Relaxed structures: MgSeO4

In MgSeO4, one O atom in 32 (site 3 of 3) was replaced by H, P or Br. All runs used one cell of 48 atoms, in which the atoms and the lattice relaxed.

MgSeO4 (Pnma), relaxed in SOGGA11 (VASP):
{"group": "Pnma", "cell": {"a": 9.267, "b": 7.337, "c": 5.202}, "sites": [["Mg", "4a", 0, 0, 0], ["O", "4c", 0.1141, 0.25, 0.7473], ["O", "4c", 0.1427, 0.75, 0.9442], ["O", "8d", 0.1238, 0.0656, 0.2999], ["Se", "4c", 0.1768, 0.25, 0.4506]]}

MgSeO4 (Pnma), relaxed in r2SCAN+D4 (our DFT code):
{"group": "Pnma", "cell": {"a": 9.016, "b": 6.664, "c": 4.888}, "sites": [["Mg", "4a", 0, 0, 0], ["O", "4c", 0.1228, 0.25, 0.7974], ["O", "4c", 0.1352, 0.75, 0.942], ["O", "8d", 0.1247, 0.045, 0.3299], ["Se", "4c", 0.1811, 0.25, 0.4767]]}

H substituting for O (site 3 of 3) in MgSeO4 (Pnma), 1 in 32, spin-polarized, relaxed in HSE06 (our DFT code):
48
Lattice="-0.0156 6.7168 5.0215 -0.0647 -6.6328 4.9074 9.151 0.0338 -0.0742" pbc="T T T"
O 3.432 0.382 0.866
O 7.916 0.373 1.458
O 5.353 -1.619 1.57
Se 7.5 1.714 2.272
O 5.838 1.813 2.289
Mg 4.498 -3.256 2.466
Mg 4.503 -0.006 2.508
Se 1.541 -1.62 2.598
O 3.17 -1.639 2.829
O 0.976 -2.976 3.28
O 0.991 -0.27 3.302
O 1.206 3.667 3.316
O 3.476 1.707 3.512
O 8.007 -4.919 3.737
O 8.049 1.699 3.819
O 5.643 -2.994 4.121
O 5.628 -0.268 4.152
O 8.048 5.057 4.34
O 7.82 -1.601 4.635
H 5.964 3.801 4.657
Mg 9.067 -3.282 4.825
Se 6.176 -1.633 4.823
Mg 0.043 3.437 4.933
Se 2.81 -4.972 4.969
Mg -0.028 0.054 4.977
O 1.162 -5.007 5.1
Se 2.939 1.737 5.073
O 1.285 1.747 5.223
Se 6.404 5.135 5.173
O 3.253 -3.569 5.649
O 3.513 3.097 5.744
O 3.437 0.402 5.84
O 1.064 -1.581 5.959
O 1.076 5.089 6.04
O 7.977 -3.587 6.446
O 5.661 -1.677 6.396
O 7.918 3.112 6.416
O 7.965 0.433 6.488
Mg 4.449 -3.255 7.134
O 5.783 1.757 7.158
Se 7.436 1.778 7.213
Se 1.633 -1.605 7.503
Mg 4.55 0.059 7.492
O 3.294 -1.644 7.61
O 1.188 -0.246 8.256
O 3.386 1.735 8.454
O 5.574 -0.439 9.075
Mg 9.059 0.074 9.724

H substituting for O (site 3 of 3) in MgSeO4 (Pnma), 1 in 32, spin-polarized, relaxed in PBEsol (our DFT code):
48
Lattice="-0.037 6.6799 4.9805 -0.0576 -6.6089 4.8843 9.1678 0.0142 -0.0867" pbc="T T T"
O 3.43 0.329 0.838
O 7.916 0.3 1.437
O 5.38 -1.634 1.596
Se 7.503 1.668 2.248
O 5.819 1.756 2.269
Mg 4.504 -3.265 2.476
Mg 4.521 -0.012 2.496
Se 1.552 -1.616 2.562
O 3.2 -1.637 2.826
O 0.984 -3.001 3.229
O 0.994 -0.24 3.253
O 1.204 3.605 3.263
O 3.472 1.693 3.439
O 8.022 -4.902 3.745
O 8.056 1.664 3.817
O 5.658 -3.035 4.138
O 5.641 -0.254 4.163
O 8.052 5.003 4.259
O 7.854 -1.612 4.595
H 5.895 3.752 4.558
Mg 9.104 -3.279 4.795
Se 6.192 -1.645 4.822
Se 2.819 -4.966 4.934
Mg -0.031 0.049 4.944
Mg 0.024 3.41 4.883
Se 2.93 1.721 5.025
O 1.15 -4.992 5.086
Se 6.399 5.084 5.122
O 1.257 1.735 5.197
O 3.261 -3.539 5.612
O 3.517 3.106 5.681
O 3.419 0.354 5.778
O 1.07 -1.597 5.869
O 1.069 5.056 5.938
O 7.973 -3.577 6.406
O 5.681 -1.679 6.422
O 7.959 0.386 6.447
O 7.897 3.118 6.357
Mg 4.45 -3.28 7.135
O 5.753 1.735 7.088
Se 7.426 1.759 7.159
Se 1.637 -1.614 7.439
Mg 4.565 0.034 7.428
O 3.316 -1.645 7.583
O 1.182 -0.224 8.17
O 3.374 1.712 8.354
O 5.592 -0.39 9.046
Mg 9.059 0.044 9.631

H substituting for O (site 3 of 3) in MgSeO4 (Pnma), 1 in 32, spin-polarized, relaxed in r2SCAN (our DFT code):
48
Lattice="-0.0351 6.6504 4.9726 -0.0572 -6.5822 4.8798 9.1517 0.0152 -0.0845" pbc="T T T"
O 3.425 0.336 0.839
O 7.921 0.316 1.448
O 5.369 -1.628 1.573
Se 7.493 1.67 2.25
O 5.82 1.755 2.256
Mg 4.497 -3.252 2.466
Mg 4.511 -0.012 2.487
Se 1.551 -1.612 2.564
O 3.187 -1.631 2.822
O 0.986 -2.981 3.237
O 0.998 -0.248 3.259
O 1.199 3.597 3.267
O 3.462 1.686 3.447
O 8.003 -4.891 3.741
O 8.037 1.665 3.811
O 5.648 -3.012 4.117
O 5.631 -0.26 4.143
O 8.034 4.98 4.24
H 5.889 3.752 4.539
O 7.832 -1.607 4.583
Mg 9.085 -3.268 4.792
Se 6.181 -1.637 4.807
Se 2.815 -4.944 4.933
Mg -0.034 0.045 4.939
Mg 0.017 3.389 4.875
Se 2.92 1.709 5.021
O 1.159 -4.969 5.091
Se 6.383 5.065 5.102
O 1.259 1.72 5.195
O 3.27 -3.534 5.611
O 3.499 3.081 5.682
O 3.417 0.356 5.771
O 1.072 -1.593 5.878
O 1.066 5.031 5.945
O 7.967 -3.563 6.403
O 5.669 -1.672 6.394
O 7.95 0.384 6.44
O 7.904 3.088 6.365
Mg 4.441 -3.264 7.135
O 5.756 1.725 7.073
Se 7.418 1.743 7.155
Se 1.633 -1.609 7.438
Mg 4.554 0.034 7.417
O 3.301 -1.64 7.583
O 1.175 -0.232 8.168
O 3.366 1.703 8.354
O 5.583 -0.389 9.026
Mg 9.046 0.042 9.63

H substituting for O (site 3 of 3) in MgSeO4 (Pnma), 1 in 32, spin-polarized, relaxed in r2SCAN+D4 (our DFT code):
48
Lattice="-0.042 6.6042 4.9329 -0.057 -6.5427 4.8493 9.1294 0.0102 -0.0903" pbc="T T T"
O 3.412 0.317 0.822
O 7.9 0.294 1.435
O 5.363 -1.624 1.562
Se 7.47 1.65 2.23
O 5.8 1.733 2.231
Mg 4.484 -3.237 2.451
Se 1.552 -1.604 2.539
Mg 4.5 -0.015 2.466
O 3.185 -1.624 2.811
O 0.986 -2.975 3.205
O 0.996 -0.24 3.227
O 1.194 3.559 3.233
O 3.442 1.667 3.405
O 7.977 -4.861 3.726
O 8.009 1.645 3.791
O 5.632 -3.01 4.099
O 5.617 -0.256 4.121
O 8.006 4.937 4.18
O 7.816 -1.603 4.536
H 5.844 3.727 4.465
Mg 9.065 -3.253 4.754
Se 6.168 -1.633 4.78
Mg 0.009 3.361 4.835
Se 2.804 -4.916 4.898
Mg -0.035 0.041 4.905
Se 2.904 1.69 4.979
O 1.15 -4.939 5.07
Se 6.363 5.022 5.053
O 1.246 1.704 5.169
O 3.262 -3.509 5.576
O 3.486 3.064 5.629
O 3.402 0.335 5.723
O 1.076 -1.59 5.821
O 1.065 4.992 5.88
O 7.875 3.072 6.314
O 7.944 -3.543 6.359
O 5.662 -1.666 6.369
O 7.923 0.365 6.395
O 5.73 1.708 7.007
Mg 4.432 -3.252 7.1
Se 7.389 1.725 7.101
Se 1.631 -1.605 7.383
Mg 4.54 0.029 7.366
O 3.296 -1.634 7.548
O 1.165 -0.227 8.101
O 3.343 1.688 8.28
O 5.578 -0.359 8.976
Mg 9.013 0.032 9.55

P substituting for O (site 3 of 3) in MgSeO4 (Pnma), 1 in 32, spin-polarized, relaxed in HSE06 (our DFT code):
48
Lattice="0.0634 7.005 5.1294 -0.0399 -6.9944 5.1149 8.9781 0.0706 0.0212" pbc="T T T"
O 3.267 0.413 1.052
O 5.58 -1.484 1.496
O 7.923 0.435 1.496
O 5.705 1.736 2.115
Se 7.363 1.749 2.245
Mg 4.459 0.078 2.614
Se 1.658 -1.76 2.826
O 3.313 -1.729 2.862
O 1.168 -3.087 3.618
O 1.17 -0.397 3.552
O 1.214 3.922 3.656
O 7.858 1.703 3.802
O 3.417 1.592 3.881
O 5.662 -3.006 4.069
O 5.646 -0.299 4.181
P 5.573 3.35 4.468
O 7.813 -1.634 4.822
Se 6.157 -1.677 4.86
Mg 8.824 0.263 4.917
O 7.873 5.402 4.937
Se 6.198 5.357 5.053
Se 2.775 -5.277 5.324
Mg 0.147 -3.319 5.313
O 1.123 -5.213 5.369
Se 2.83 1.69 5.399
O 1.169 1.768 5.409
Mg 0.23 3.718 5.397
O 3.263 -3.888 6.007
O 3.294 0.387 6.245
O 3.284 3.071 6.152
O 1.088 -1.859 6.401
O 5.615 -1.75 6.404
O 1.183 5.192 6.416
O 7.809 0.493 6.619
O 7.787 -3.849 6.675
O 7.88 3.184 6.787
Mg 4.614 -3.266 7.25
O 5.701 1.847 7.454
Se 7.358 1.803 7.465
Mg 4.706 3.732 7.463
Se 1.664 -1.775 7.925
O 3.323 -1.734 7.944
Mg 4.386 0.178 7.904
O 1.192 -0.389 8.623
O 3.4 1.648 8.929
O 7.915 1.714 8.993
O 5.672 -0.309 9.341
Mg 8.878 0.239 10.016

P substituting for O (site 3 of 3) in MgSeO4 (Pnma), 1 in 32, spin-polarized, relaxed in PBEsol (our DFT code):
48
Lattice="0.0429 6.8608 5.0571 -0.0449 -6.7901 4.9607 9.0618 0.0582 -0.0013" pbc="T T T"
O 3.375 0.373 0.884
O 5.654 -1.504 1.586
O 8.005 0.357 1.571
O 5.773 1.702 2.081
Se 7.454 1.715 2.286
Mg 4.546 -3.312 2.453
Mg 4.53 0.053 2.486
Se 1.628 -1.653 2.637
O 3.301 -1.663 2.754
O 1.11 -3.031 3.359
O 1.133 -0.285 3.384
O 1.142 3.802 3.427
O 3.399 1.65 3.614
O 7.96 -5.064 3.911
O 7.952 1.699 3.875
O 5.616 -2.958 4.148
O 5.628 -0.186 4.156
P 5.647 3.165 4.464
O 7.827 -1.583 4.694
Se 6.157 -1.573 4.842
O 7.913 5.254 4.815
Mg 0.005 -3.332 4.997
Mg 9.027 0.128 4.976
Se 6.217 5.188 5.032
Se 2.832 -5.067 5.069
Mg 0.121 3.574 5.15
O 1.163 -5.072 5.185
Se 2.865 1.721 5.183
O 1.187 1.754 5.299
O 3.285 -3.66 5.778
O 3.336 3.132 5.916
O 1.049 -1.658 6.049
O 3.374 0.389 5.987
O 1.154 5.2 6.111
O 5.656 -1.589 6.436
O 7.891 -3.668 6.554
O 7.911 0.439 6.622
O 7.973 3.184 6.688
Mg 4.596 -3.218 7.159
O 5.771 1.818 7.355
Se 7.448 1.805 7.401
Se 1.626 -1.641 7.615
Mg 4.519 0.112 7.617
O 3.305 -1.657 7.714
O 1.167 -0.246 8.345
O 3.446 1.782 8.565
O 5.669 -0.232 9.205
Mg 9.048 0.16 9.92

P substituting for O (site 3 of 3) in MgSeO4 (Pnma), 1 in 32, spin-polarized, relaxed in r2SCAN (our DFT code):
48
Lattice="0.0479 6.8443 5.0526 -0.05 -6.7758 4.9591 9.0489 0.0648 -0.0014" pbc="T T T"
O 3.376 0.38 0.887
O 7.999 0.37 1.549
O 5.661 -1.458 1.574
O 5.778 1.703 2.076
Se 7.448 1.709 2.274
Mg 4.509 -3.329 2.472
Mg 4.516 0.067 2.496
Se 1.627 -1.654 2.64
O 3.29 -1.661 2.756
O 1.112 -3.018 3.367
O 1.125 -0.301 3.387
O 1.144 3.805 3.437
O 3.368 1.635 3.626
O 7.948 1.681 3.847
O 7.948 -5.045 3.894
O 5.609 -2.94 4.13
O 5.615 -0.194 4.152
P 5.647 3.217 4.464
O 7.804 -1.578 4.689
Se 6.146 -1.57 4.831
O 7.904 5.259 4.807
Mg -0.002 -3.33 4.99
Mg 9.002 0.137 4.963
Se 6.222 5.218 5.033
Se 2.829 -5.058 5.072
O 1.172 -5.061 5.188
Se 2.847 1.708 5.185
Mg 0.128 3.569 5.154
O 1.181 1.738 5.303
O 3.291 -3.665 5.78
O 3.313 3.097 5.934
O 3.366 0.388 5.985
O 1.049 -1.664 6.06
O 1.162 5.182 6.121
O 5.642 -1.588 6.413
O 7.884 -3.67 6.547
O 7.899 0.454 6.611
O 7.971 3.173 6.682
Mg 4.588 -3.204 7.155
O 5.774 1.817 7.346
Se 7.439 1.807 7.392
Se 1.623 -1.641 7.614
Mg 4.514 0.112 7.601
O 3.289 -1.655 7.711
O 1.164 -0.256 8.34
O 3.445 1.778 8.574
O 5.665 -0.213 9.188
Mg 9.043 0.172 9.907

P substituting for O (site 3 of 3) in MgSeO4 (Pnma), 1 in 32, spin-polarized, relaxed in r2SCAN+D4 (our DFT code):
48
Lattice="0.0433 6.7871 5.0186 -0.054 -6.722 4.9297 9.0348 0.0641 -0.0091" pbc="T T T"
O 3.371 0.365 0.871
O 7.989 0.357 1.547
O 5.663 -1.445 1.584
O 5.77 1.692 2.047
Se 7.438 1.701 2.257
Mg 4.483 -3.312 2.479
Mg 4.507 0.068 2.479
Se 1.622 -1.639 2.609
O 3.281 -1.645 2.743
O 1.107 -3.007 3.327
O 1.115 -0.288 3.352
O 1.14 3.758 3.394
O 3.351 1.629 3.581
O 7.94 1.685 3.831
O 7.93 -5.001 3.882
O 5.588 -2.922 4.124
O 5.603 -0.172 4.135
P 5.631 3.182 4.438
O 7.789 -1.566 4.64
Se 6.135 -1.549 4.809
O 7.886 5.209 4.754
Mg -0.022 -3.321 4.933
Mg 8.996 0.122 4.936
Se 2.815 -5.019 5.034
Se 6.207 5.177 5.006
Se 2.836 1.694 5.143
Mg 0.102 3.515 5.09
O 1.162 -5.026 5.165
O 1.174 1.718 5.277
O 3.279 -3.625 5.734
O 3.361 0.371 5.93
O 3.302 3.082 5.892
O 1.051 -1.645 6
O 1.156 5.142 6.055
O 5.64 -1.564 6.393
O 7.869 -3.625 6.501
O 7.88 0.436 6.572
O 7.955 3.154 6.637
Mg 4.576 -3.186 7.109
O 5.756 1.8 7.296
Se 7.418 1.791 7.346
Mg 4.512 0.098 7.542
Se 1.619 -1.63 7.555
O 3.283 -1.647 7.669
O 1.155 -0.247 8.279
O 3.422 1.762 8.5
O 5.645 -0.196 9.142
Mg 0 0.085 9.861
